Magnetic moments of ScNi6Bi2 (P3m1)

The starting structure is that of CaAu6Bi2 (P3m1), with Au replaced by Ni, and Ca replaced by Sc.

Method
VASP relaxed the atoms and the lattice in PBE, with PBE PAW potentials (Sc_sv, Ni_pv, Bi), a 520 eV cutoff, Gaussian smearing of 0.1 eV and 6×6×2 k-points along the computed cell's own vectors. The spins are collinear and spin–orbit coupling is left out, so no moment has an orbital part. An atom's moment is the part within a sphere round it, so the atoms' moments needn't add up to the cell's. In a test, a search of spin orders like the one below ended with antiparallel spins for three in four known antiferromagnets, and with parallel ones for seven in eight ferromagnets.

Computing times, on virtual CPUs of a shared Intel Xeon server
Method | k-points | Work | Runs | Total CPU time
PBE (VASP) | 6×6×2 | 1 cell of 18 atoms, relaxed | 4 | 3.2 h
A total includes any relaxation, mostly from another method's geometry, and further runs for band edges, spin states, other properties or references, whose cells and meshes can differ.

The PBE formation energy is against the pure elements, each relaxed by the same method, and has no fitted corrections. In a test on known compounds, such values lay typically 0.05 eV per atom from measured enthalpies, and over 0.18 in one case of ten. It doesn't show whether the crystal is stable against other compounds.

Results
Net spin moment of the 18-atom cell: PBE gives 2.33 μB
Formation energy: PBE gives −0.089 eV/atom
Volume: PBE gives 14.87 Å³ per atom

In PBE the state given has parallel spins, and no gap or one of under 0.1 eV. Its spins started with sizes of 1.5 μB on Ni. The crystal was first relaxed from a start with parallel spins, and two other patterns of signs were then tried at that geometry. The first state is the one given. The nearest other had no atom with a moment of 0.1 μB or more, with a net moment of 0.03 μB for this cell, and lay 5 meV per atom of Ni above it. So small a difference leaves the true order open. The relaxation kept the symmetry of the atoms and their starting spins. Any distortions of under 0.02 Å were then averaged out.

Structure
The crystal is trigonal, P3m1 (No. 156), with a = 4.987 Å, c = 12.427 Å. These and the sites are of the conventional cell, and the computed one has 18 atoms.

Element | Site | Position | Spin moment in PBE (μB)
Sc | 1a | 0, 0, 0.5926 | −0.03
Sc | 1c | 2/3, 1/3, 0.9159 | −0.03
Ni | 3d | 0.3363, 0.1682, 0.1168 | 0.17
Ni | 3d | 0.5005, 0.0009, 0.4666 | 0.27
Ni | 3d | 0.1646, 0.3292, 0.7900 | 0.17
Ni | 1c | 2/3, 1/3, 0.2888 | 0.23
Ni | 1b | 1/3, 2/3, 0.6266 | 0.28
Ni | 1a | 0, 0, 0.9540 | 0.18
Bi | 1c | 2/3, 1/3, 0.6698 | 0.02
Bi | 1b | 1/3, 2/3, 0.9860 | 0.01
Bi | 1a | 0, 0, 0.3535 | 0.02
Bi | 1b | 1/3, 2/3, 0.2427 | 0.01